Mn2Cu3ZnF12 (Cmmm)

The starting structure is that of LiCu5F12 (Cmmm), with the Cu on one of its sites replaced by Mn, and Li replaced by Zn.

Method
VASP relaxed the atoms and the lattice in PBE+U, with PBE PAW potentials (F, Mn_pv, Cu, Zn), a 520 eV cutoff, Gaussian smearing of 0.05 eV, U = 3.9 eV on Mn d and 5×5×3 k-points along the computed cell's own vectors. r2SCAN was run once at that geometry, with no U, from the same starting spins. The spins are collinear and spin–orbit coupling is left out, so no moment has an orbital part. An atom's moment is the part within a sphere round it, so the atoms' moments needn't add up to the cell's. In a test, such moments on V to Ni lay typically 0.2 to 0.4 μB from measured ordered moments. In a test, a search of spin orders like the one below ended with antiparallel spins for three in four known antiferromagnets, and with parallel ones for seven in eight ferromagnets.

Computing times, on virtual CPUs of a shared server
Method | k-points | Work | Runs | Total CPU time
PBE+U (VASP) | 5×5×3 | 1 cell of 18 atoms, relaxed | 7 | 3.3 h
r2SCAN (VASP) | 5×5×3 | 1 cell of 18 atoms, fixed geometry | 1 | 69 min
A total includes any relaxation, mostly from another method's geometry, and further runs for band edges, spin states, other properties or references, whose cells and meshes can differ.

A machine-learned potential finds that the relaxed structure, once disturbed, distorts and gains about 6 meV per atom or more. In a metal, r2SCAN tends to overstate moments. The PBE+U formation energy is against the pure elements, each relaxed by the same method but with no U on Mn. It includes the fitted corrections of Wang et al. (2021) that the Materials Project uses: −0.462 eV for each F and −1.668 eV for each Mn. In a test on known compounds, such values lay typically 0.05 eV per atom from measured enthalpies, and over 0.18 in one case of ten. It doesn't show whether the crystal is stable against other compounds.

Results
Net spin moment of the 18-atom cell: PBE+U gives 13.00 μB, r2SCAN gives 12.91 μB
Formation energy: PBE+U gives −2.321 eV/atom
Volume: PBE+U gives 12.64 Å³ per atom

In PBE+U the state given has parallel spins, and no gap or one of under 0.1 eV. Its spins started with sizes of 5 μB on Mn and 1 μB on Cu. The crystal was first relaxed from a start with parallel spins, and two other patterns of signs were then tried at that geometry. The first state is the one given. The nearest other had antiparallel spins that don't cancel, with a net moment of 1.01 μB for this cell, and lay 15 meV per atom of Cu or Mn above it. An order that wasn't tried may lie lower. The relaxation kept the symmetry of the atoms and their starting spins. Any distortions of under 0.02 Å were then averaged out.

Structure
The crystal is orthorhombic (Cmmm). Its 18-atom cell in extended XYZ format, in Å:
18
Lattice="3.4497 -3.4569 0 3.4497 3.4569 0 0 0 9.5429" pbc="T T T"
F 1.298 0 4.771
F 1.296 0 1.632
F 1.296 0 7.911
F 3.45 -1.341 3.3
F 3.45 -1.341 6.243
F 3.45 -1.39 0
F 3.45 1.39 0
F 3.45 1.341 3.3
F 3.45 1.341 6.243
F 5.603 0 1.632
F 5.603 0 7.911
F 5.602 0 4.771
Mn 3.45 0 1.643
Mn 3.45 0 7.9
Cu 0 0 3.216
Cu 0 0 6.327
Cu 3.45 0 4.771
Zn 0 0 0

Spin moments in μB, in the same order of atoms:
PBE+U: 0.15 0.06 0.06 0.10 0.10 0.04 0.04 0.10 0.10 0.06 0.06 0.15 4.68 4.68 0.72 0.72 0.76 0.01
r2SCAN: 0.12 0.06 0.06 0.09 0.09 0.05 0.05 0.09 0.09 0.06 0.06 0.12 4.61 4.61 0.76 0.76 0.80 0.01